In3GaPSb2As (Pmm2)

In3GaPSb2As was built from In3GaPAs3 (Pmm2; itself made from In4PAs3 by substitution) by replacing 66.7% of the As by Sb in an ordered pattern.

How was it computed?
Structure relaxed by PBEsol in the program VASP. Relaxed separately: the machine-learned potential PET-OMAD-S.

Computing times, on virtual CPUs of a shared server
Method | k-points | One run
PBEsol (VASP) | 6×3×4 | 1.8 min on 1 CPU
r2SCAN (VASP) | 6×3×4 | 4.3 min on 1 CPU
PBE0 (VASP) | 3×2×2 | 4.3 min on 2 CPUs
PET-OMAD-S | n/a | under 1 s on 1 CPU
One run is the wall time to compute the 8-atom cell from scratch, at fixed geometry with those k-points, plus any analysis of its bands, orbitals and charges, which differs between methods.

The formation energy's elemental references include orthorhombic P.

What does the calculation predict?
Property | PBEsol | PET-OMAD-S
Formation energy (eV/atom) | −0.112 | −0.122
Volume per atom (Å³) | 29.09 | 29.04
Bulk modulus (GPa) | n/a | 50

It has no band gap in PBEsol.

What is known of its stability?
At 0 K, PBEsol finds no imaginary vibration at the zone centre. Its PBEsol energy of mixing from In3GaPAs3 and In3GaPSb3 in the Pmm2 structure is +24 meV/atom.

Where are the atoms?
The crystal is orthorhombic (Pmm2). Its primitive cell in extended XYZ format, in Å:
8
Lattice="4.3315 0 0 0 8.7254 0 0 0 6.1587" pbc="T T T"
P 0 4.363 1.488
Ga 2.166 0 3.016
Sb 2.166 2.12 4.555
Sb 2.166 6.605 4.555
As 0 0 1.69
In 0 2.172 0.137
In 0 6.553 0.137
In 2.166 4.363 2.897

Ga has 2 As at 2.54 and 2 Sb at 2.62 Å.